Relaxed structures: NiAuSnSb

The outermost plane of Sn on both faces of a (11-20) film of NiAuSnSb was replaced by Ge, In or Pb. The film has 20 atoms in its cell. They relaxed, at the in-plane lattice that an earlier step gave it.

A (11-20) film of NiAuSnSb, about 10 Å thick (on the ordered crystal's own axes), relaxed in PBEsol:
20
Lattice="5.3176 0 0 0 7.1342 0 0 0 21.237" pbc="T T F"
Sb 4.302 1.235 6.477
Sn 1.067 5.858 6.491
Au 2.64 3.511 6.716
Ni 5.306 3.529 6.754
Au 2.643 0.021 8.423
Ni 5.298 0.033 8.616
Sn 1.108 2.322 8.627
Sb 4.242 4.839 8.574
Sb 4.163 1.194 10.619
Au 2.639 3.604 10.619
Ni 5.279 3.591 10.619
Sn 1.18 5.992 10.619
Ni 5.298 0.033 12.621
Sn 1.108 2.322 12.61
Sb 4.242 4.839 12.663
Au 2.643 0.021 12.814
Au 2.64 3.511 14.521
Ni 5.306 3.529 14.483
Sn 1.067 5.858 14.746
Sb 4.302 1.235 14.76

A (11-20) film of NiAuSnSb, about 10 Å thick (on the ordered crystal's own axes), relaxed in r2SCAN:
20
Lattice="5.3176 0 0 0 7.1342 0 0 0 21.237" pbc="T T F"
Sb 4.327 1.223 6.407
Sn 1.045 5.875 6.43
Au 2.637 3.514 6.676
Ni 5.305 3.53 6.707
Au 2.641 0.015 8.384
Sb 4.265 4.834 8.545
Ni 5.297 0.034 8.598
Sn 1.094 2.325 8.593
Sb 4.177 1.192 10.619
Au 2.632 3.603 10.619
Ni 5.277 3.584 10.619
Sn 1.161 5.997 10.619
Ni 5.297 0.034 12.639
Sn 1.094 2.325 12.644
Sb 4.265 4.834 12.692
Au 2.641 0.015 12.853
Ni 5.305 3.53 14.53
Au 2.637 3.514 14.561
Sb 4.327 1.223 14.83
Sn 1.045 5.875 14.807

A (11-20) film of NiAuSnSb, about 10 Å thick (on the ordered crystal's own axes), with Ge for the outermost Sn, relaxed in PBEsol:
20
Lattice="5.3176 0 0 0 7.1342 0 0 0 21.2827" pbc="T T F"
Sb 4.27 1.329 6.529
Ni 0.012 3.612 6.784
Au 2.64 3.623 6.766
Ge 1.007 5.756 6.79
Au 2.642 7.117 8.392
Ni 5.313 0.006 8.576
Sn 1.12 2.305 8.62
Sb 4.239 4.826 8.65
Sb 4.198 1.143 10.641
Au 2.642 3.523 10.641
Ni 5.294 3.557 10.641
Sn 1.217 5.972 10.641
Sb 4.239 4.826 12.633
Ni 5.313 0.006 12.707
Sn 1.12 2.305 12.663
Au 2.642 7.117 12.891
Ni 0.012 3.612 14.499
Au 2.64 3.623 14.517
Ge 1.007 5.756 14.493
Sb 4.27 1.329 14.754

A (11-20) film of NiAuSnSb, about 10 Å thick (on the ordered crystal's own axes), with Ge for the outermost Sn, relaxed in r2SCAN:
20
Lattice="5.3176 0 0 0 7.1342 0 0 0 21.2827" pbc="T T F"
Sb 4.306 1.304 6.451
Ni 0.016 3.612 6.739
Au 2.642 3.616 6.734
Ge 0.971 5.784 6.718
Au 2.639 7.111 8.352
Ni 5.31 0.008 8.566
Sn 1.103 2.307 8.589
Sb 4.265 4.823 8.617
Sb 4.208 1.148 10.641
Au 2.635 3.529 10.641
Ni 5.292 3.556 10.641
Sn 1.196 5.98 10.641
Ni 5.31 0.008 12.716
Sn 1.103 2.307 12.694
Sb 4.265 4.823 12.665
Au 2.639 7.111 12.931
Ni 0.016 3.612 14.544
Au 2.642 3.616 14.549
Ge 0.971 5.784 14.565
Sb 4.306 1.304 14.831

A (11-20) film of NiAuSnSb, about 10 Å thick (on the ordered crystal's own axes), with In for the outermost Sn, relaxed in PBEsol:
20
Lattice="5.3176 0 0 0 7.1342 0 0 0 21.2827" pbc="T T F"
Sb 4.278 1.223 6.526
Au 2.622 3.479 6.646
In 1.131 5.832 6.57
Ni 5.293 3.502 6.728
Au 2.649 0.062 8.493
Ni 5.308 0.045 8.634
Sn 1.116 2.356 8.635
Sb 4.201 4.824 8.565
Sb 4.186 1.209 10.641
Au 2.645 3.625 10.641
Ni 5.276 3.602 10.641
Sn 1.167 5.993 10.641
Ni 5.308 0.045 12.648
Sn 1.116 2.356 12.648
Sb 4.201 4.824 12.718
Au 2.649 0.062 12.79
Au 2.622 3.479 14.637
Ni 5.293 3.502 14.555
In 1.131 5.832 14.713
Sb 4.278 1.223 14.757

A (11-20) film of NiAuSnSb, about 10 Å thick (on the ordered crystal's own axes), with In for the outermost Sn, relaxed in r2SCAN:
20
Lattice="5.3176 0 0 0 7.1342 0 0 0 21.2827" pbc="T T F"
Sb 4.295 1.203 6.464
In 1.108 5.855 6.492
Au 2.614 3.489 6.604
Ni 5.287 3.497 6.689
Au 2.65 0.057 8.454
Sb 4.223 4.822 8.543
Ni 5.312 0.044 8.626
Sn 1.106 2.357 8.605
Sb 4.199 1.206 10.641
Au 2.643 3.627 10.641
Ni 5.28 3.595 10.641
Sn 1.159 5.995 10.641
Ni 5.312 0.044 12.657
Sn 1.106 2.357 12.678
Sb 4.223 4.822 12.74
Au 2.65 0.057 12.829
Ni 5.287 3.497 14.594
Au 2.614 3.489 14.679
Sb 4.295 1.203 14.819
In 1.108 5.855 14.791

A (11-20) film of NiAuSnSb, about 10 Å thick (on the ordered crystal's own axes), with Pb for the outermost Sn, relaxed in PBEsol:
20
Lattice="5.3176 0 0 0 7.1342 0 0 0 21.2827" pbc="T T F"
Pb 1.132 5.895 6.349
Sb 4.269 1.208 6.509
Au 2.641 3.441 6.751
Ni 5.302 3.487 6.789
Au 2.633 0.037 8.499
Ni 5.293 0.047 8.644
Sb 4.244 4.859 8.562
Sn 1.1 2.329 8.677
Sb 4.163 1.214 10.641
Au 2.646 3.634 10.641
Ni 5.274 3.622 10.641
Sn 1.159 5.997 10.641
Ni 5.293 0.047 12.639
Sn 1.1 2.329 12.606
Sb 4.244 4.859 12.72
Au 2.633 0.037 12.784
Au 2.641 3.441 14.532
Ni 5.302 3.487 14.494
Sb 4.269 1.208 14.774
Pb 1.132 5.895 14.933

A (11-20) film of NiAuSnSb, about 10 Å thick (on the ordered crystal's own axes), with Pb for the outermost Sn, relaxed in r2SCAN:
20
Lattice="5.3176 0 0 0 7.1342 0 0 0 21.2827" pbc="T T F"
Pb 1.128 5.904 6.283
Sb 4.287 1.198 6.442
Au 2.637 3.43 6.711
Ni 5.298 3.488 6.745
Au 2.63 0.036 8.465
Sb 4.264 4.859 8.536
Ni 5.292 0.052 8.624
Sn 1.085 2.335 8.647
Sb 4.177 1.213 10.641
Au 2.637 3.632 10.641
Ni 5.271 3.621 10.641
Sn 1.145 6.004 10.641
Sn 1.085 2.335 12.635
Ni 5.292 0.052 12.659
Sb 4.264 4.859 12.747
Au 2.63 0.036 12.818
Ni 5.298 3.488 14.537
Au 2.637 3.43 14.572
Sb 4.287 1.198 14.84
Pb 1.128 5.904 15
